Orthorhombic CsLaCdS3 from first principles

This crystal was built from CsLaCdTe3 (Cmcm) by replacing Te by S.

How was it computed?
HSE06: hybrid DFT (VASP), gave the structure
r2SCAN: meta-GGA DFT (VASP), relaxed for itself

Computing times, on virtual CPUs of a shared Intel Xeon server
Method | k-points | One run
HSE06 (VASP) | 3×3×1 | 5.4 min on 6 CPUs
r2SCAN (VASP) | 6×6×2 | 3.5 min on 8 CPUs
CAM-B3LYP (VASP) | 3×3×1 | 4.5 min on 6 CPUs
One run is the wall time to compute the 12-atom cell from scratch, at fixed geometry with those k-points, plus any analysis of its bands, orbitals and charges, which differs between methods. Semilocal runs correct the energies, forces and stresses of HSE06 (VASP) for a coarse k-mesh, and a single run's time leaves them out.

The formation energy's elemental references include the S8 molecule. The HSE06 k-mesh is coarse, which can put its gap about 0.1 eV off.

Where are the atoms?
The crystal is orthorhombic (Cmcm). Its primitive cell in fractional coordinates:
a, b, c = 8.104, 8.104, 11.266 Å; α, β, γ = 90°, 90°, 149.03°
Cd 0.4622 0.5378 0.25
Cd 0.5378 0.4622 0.75
S 0.0563 0.9437 0.25
S 0.9437 0.0563 0.75
S 0.6164 0.3836 0.5573
S 0.3836 0.6164 0.4427
S 0.3836 0.6164 0.0573
S 0.6164 0.3836 0.9427
Cs 0.7406 0.2594 0.25
Cs 0.2594 0.7406 0.75
La 0 0 0
La 0 0 0.5

What does the calculation predict?
Property | Method and value
Band gap (eV) | HSE06 gives 3.66, r2SCAN gives 3.08
Formation energy (eV/atom) | HSE06 gives −1.624, r2SCAN gives −1.728
Volume per atom (Å³) | HSE06 gives 31.74, r2SCAN gives 31.45

In HSE06 the gap is direct; the valence edge is mainly S p; the conduction edge is mainly Cd s and S s. CAM-B3LYP typically makes a semiconductor's gap 2.5 eV too wide. The hybrid CAM-B3LYP in the program VASP disagrees on the band gap, giving 6.55 eV. PBEsol in the program GPAW has no result, as it didn't converge within the allowed steps.

What is known of its stability?
At 0 K, the machine-learned potential PET-MAD-S 1.6+D3(BJ) finds no imaginary vibration in a supercell of 48 atoms.